MgTiIrZn (F-43m)

The starting structure is a calculated one from the Alexandria database (agm001292970).

Method
r2SCAN: meta-GGA DFT (VASP), gave the structure
HSE06: hybrid DFT (our DFT code), relaxed for itself
PBEsol: plane-wave DFT (VASP), relaxed for itself

Computing times, on virtual CPUs of a shared AMD EPYC server
Method | k-points | One run
r2SCAN (VASP) | 11×11×11 | not given
PBEsol (VASP) | 11×11×11 | not given
LAK (VASP) | 11×11×11 | not given
HSE06 (our DFT code) | 10×10×10 | 35 s on 6 CPUs
RPA@r2SCAN (VASP) | n/a | not given
PBEsol+DMFT (w2dynamics) | 16×16×16 | not given
One run is the wall time to compute the 4-atom cell from scratch, at fixed geometry with those k-points, plus any analysis of its bands, orbitals and charges, which differs between methods. The RPA's time for a cell covers about twenty starts of its program, on the primitive cell and several k-meshes, which count as one run. DMFT's k-points and times are for primitive cells, which can have fewer atoms, and one run covers its bands and all the iterations of its loop.

Optical values are for the mean permittivity over polarisations, from direct transitions, broadened by 0.1 eV or more, and lack excitons, local fields and phonons. They have a k-mesh of their own (20×20×20), which can leave them a few per cent off. Free electrons have Gaussian fillings of 0.2 eV here, and an assumed damping of 0.1 eV. In tests on known metals, the reflectance of orange or red light was typically 5 points off, but up to 30 in coloured ones such as copper and gold. In tests on known crystals, the index and extinction at 193 nm were typically 0.1 off, and at times 0.6. HSE06 tends to make a metal's bands too wide and its moments too large, so a GGA is often nearer to measurement. The density of states is a broadened average over interpolated bands, and can be 20% or more from the value at the Fermi level itself.

Structure
The crystal is cubic (F-43m). Its primitive cell in fractional coordinates:
a, b, c = 4.405, 4.405, 4.405 Å; α, β, γ = 60°, 60°, 60°
Mg 0 0 0
Ti 0.5 0.5 0.5
Zn 0.25 0.25 0.25
Ir 0.75 0.75 0.75

Properties
Property | Method and value
Formation energy (eV/atom) | r2SCAN gives −0.525, HSE06 gives −0.503, PBEsol gives −0.439
Volume per atom (Å³) | r2SCAN gives 15.11, HSE06 gives 15.09, PBEsol gives 14.90
Reflectance at 589 nm (%) | r2SCAN gives 56.1, PBEsol gives 57.7
Refractive index at 589 nm | r2SCAN gives 3.66, PBEsol gives 3.32
Extinction coefficient at 193 nm | r2SCAN gives 2.15, PBEsol gives 2.05
Density of states within 0.4 eV of E_F (states/eV per atom) | r2SCAN gives 0.61, HSE06 gives 0.53, PBEsol gives 0.65

It has no band gap in r2SCAN, and the states at the Fermi level are mainly Ti d and Ir d. It has none in HSE06 either. Dynamical mean-field theory (PBEsol+DMFT in w2dynamics; U = 3.7 eV and J = 0.57 eV on Ti d) describes the paramagnet at 600 K. Such results depend on U and J. The paramagnet is a Fermi liquid. It has a mass enhancement of 1.1 and no large unscreened d moment.

Stability
At 0 K, LDA in our DFT code finds no imaginary vibration at the zone centre, though the machine-learned potential SevenNet-0 finds it unstable, with imaginary vibration at the zone centre (down to 48i cm⁻¹). The RPA's numerical error is about 5 meV per atom in a crystal with a clear gap and 15 in one without, or at times three times that, so it doesn't resolve smaller differences. In RPA@r2SCAN (VASP), at the r2SCAN geometry, this crystal's formation energy from the elements is −0.437 eV/atom.